Relaxed structures: GaAl2PAs2

Biaxial strain was applied to GaAl2PAs2 in the (100) plane. Positive strain is tensile. Indices refer to the conventional cell of the ordered crystal (Imm2). The atoms and the rest of the lattice relaxed, so that the only stress is the imposed one.

GaAl2PAs2 (Imm2), -1% biaxial strain in the (100) plane, relaxed in PBEsol (VASP):
{"group": "Imm2", "cell": {"a": 3.986, "b": 11.765, "c": 5.544}, "sites": [["Al", "4d", 0, 0.338, 0.0043], ["As", "4d", 0, 0.1658, 0.2504], ["Ga", "2a", 0, 0, 0.9876], ["P", "2b", 0, 0.5, 0.253]]}

GaAl2PAs2 (Imm2), -1% biaxial strain in the (100) plane, relaxed in r2SCAN (VASP):
{"group": "Imm2", "cell": {"a": 3.986, "b": 11.76, "c": 5.547}, "sites": [["Al", "4d", 0, 0.3376, 0.0041], ["As", "4d", 0, 0.1661, 0.2511], ["Ga", "2a", 0, 0, 0.9881], ["P", "2b", 0, 0.5, 0.2516]]}

GaAl2PAs2 (Imm2), -2% biaxial strain in the (100) plane, relaxed in PBEsol (VASP):
{"group": "Imm2", "cell": {"a": 4.014, "b": 11.647, "c": 5.488}, "sites": [["Al", "4d", 0, 0.338, 0.0028], ["As", "4d", 0, 0.1658, 0.2519], ["Ga", "2a", 0, 0, 0.9861], ["P", "2b", 0, 0.5, 0.2545]]}

GaAl2PAs2 (Imm2), -2% biaxial strain in the (100) plane, relaxed in r2SCAN (VASP):
{"group": "Imm2", "cell": {"a": 4.012, "b": 11.641, "c": 5.491}, "sites": [["Al", "4d", 0, 0.3377, 0.0027], ["As", "4d", 0, 0.1661, 0.2524], ["Ga", "2a", 0, 0, 0.9868], ["P", "2b", 0, 0.5, 0.2529]]}

GaAl2PAs2 (Imm2), -3% biaxial strain in the (100) plane, relaxed in PBEsol (VASP):
{"group": "Imm2", "cell": {"a": 4.044, "b": 11.528, "c": 5.432}, "sites": [["Al", "4d", 0, 0.338, 0.0012], ["As", "4d", 0, 0.1658, 0.2535], ["Ga", "2a", 0, 0, 0.9844], ["P", "2b", 0, 0.5, 0.2561]]}

GaAl2PAs2 (Imm2), -3% biaxial strain in the (100) plane, relaxed in r2SCAN (VASP):
{"group": "Imm2", "cell": {"a": 4.04, "b": 11.523, "c": 5.435}, "sites": [["Al", "4d", 0, 0.3377, 0.0012], ["As", "4d", 0, 0.1661, 0.254], ["Ga", "2a", 0, 0, 0.9853], ["P", "2b", 0, 0.5, 0.2544]]}

GaAl2PAs2 (Imm2), -3% biaxial strain in the (100) plane, other dimensions held, relaxed in PBEsol (VASP):
{"group": "Imm2", "cell": {"a": 3.96, "b": 11.528, "c": 5.432}, "sites": [["Al", "4d", 0, 0.338, 0.003], ["As", "4d", 0, 0.1658, 0.2516], ["Ga", "2a", 0, 0, 0.9859], ["P", "2b", 0, 0.5, 0.2549]]}

GaAl2PAs2 (Imm2), -3% biaxial strain in the (100) plane, other dimensions held, relaxed in r2SCAN (VASP):
{"group": "Imm2", "cell": {"a": 3.963, "b": 11.523, "c": 5.435}, "sites": [["Al", "4d", 0, 0.3377, 0.0027], ["As", "4d", 0, 0.1661, 0.2523], ["Ga", "2a", 0, 0, 0.9865], ["P", "2b", 0, 0.5, 0.2534]]}
